Zr2VAlN2 (Imm2)

Zr2VAlN2 was built from Ti2VAlN2 (Imm2; itself made from Ti2N by substitution) by replacing Ti by Zr.

Method
The geometry is from r2SCAN (500 eV cutoff) under symmetry constraints. Values from PBEsol follow a separate relaxation.

Computing times, on virtual CPUs of a shared Intel Xeon server
Method | k-points | One run
r2SCAN | 14×14×14 | 3.5 min on 2 CPUs
PBEsol | 14×14×14 | 4.4 min on 1 CPU
r2SCAN+SOC | 14×14×14 | 5.7 min on 4 CPUs
HSE06 | 11×11×11 | 1.9 min on 12 CPUs
PBEsol+DMFT (w2dynamics) | 10×10×10 | not given
One run is the wall time to compute the 6-atom cell from scratch, at fixed geometry with those k-points, plus any analysis of its bands, orbitals and charges, which differs between methods. DMFT's k-points and times are for primitive cells, which can have fewer atoms, and one run covers its bands and all the iterations of its loop.

The plasma energy is the unscreened one, from the bands' slopes on the Fermi surface, which was sampled on a fine grid of its own, and not on the k-mesh. It is not the plasmon's energy, which is shifted by transitions between bands. Among metals that have been measured, Drude fits to optical data mostly come within 10% of such values for simple and noble metals. They are up to about 40% lower for transition metals and their compounds, and lower still for strongly correlated ones. The mean over directions is a root mean square. The product ρλ of resistivity and mean free path follows from the Fermi surface alone, which was sampled on a fine grid of its own, and not on the k-mesh. It assumes one mean free path λ for all electrons, and gives neither ρ nor λ by itself. The smaller it is, the less resistivity a thin film's or wire's surfaces add. As a guide to real films it is rough: among metals that have been measured, fits to resistivity against thickness match it for some, and are larger for most, at times tenfold. The mean over directions is a harmonic one.

Structure
data_Zr2VAlN2
_symmetry_space_group_name_H-M 'Imm2'
_symmetry_Int_Tables_number 44
_cell_length_a 4.223
_cell_length_b 4.501
_cell_length_c 8.779
_cell_angle_alpha 90
_cell_angle_beta 90
_cell_angle_gamma 90
loop_
_atom_site_label
_atom_site_fract_x
_atom_site_fract_y
_atom_site_fract_z
N1 0 0.5 0.2466
N2 0 0 0.0146
Al1 0 0 0.2444
Zr1 0 0.5 0.0027
Zr2 0 0 0.7632
V1 0 0.5 0.4786

Properties
Formation energy (eV/atom): r2SCAN gives −0.873, PBEsol gives −0.892
Volume per atom (Å³): r2SCAN gives 13.90, PBEsol gives 13.64
Drude plasma energy (mean over directions), in eV: r2SCAN gives 3.17, PBEsol gives 3.19
Resistivity times mean free path, ρλ (mean over directions), in 10⁻¹⁶ Ω m²: r2SCAN gives 14.8, PBEsol gives 14.0

It has no band gap in r2SCAN, and the states at the Fermi level are mainly V d and Zr d. It has none in HSE06 either. Dynamical mean-field theory (PBEsol+DMFT in w2dynamics; U = 5.8 eV and J = 0.64 eV on V d; a static U of 6 eV on N p) describes the paramagnet at 600 K. Such results depend on U and J, and some true Mott insulators stay metals. The paramagnet is a Fermi liquid. It has a mass enhancement of 1.3 and no large unscreened d moment.

Stability
At 0 K, PBEsol finds it unstable, with imaginary vibration at the zone centre (down to 58i cm⁻¹).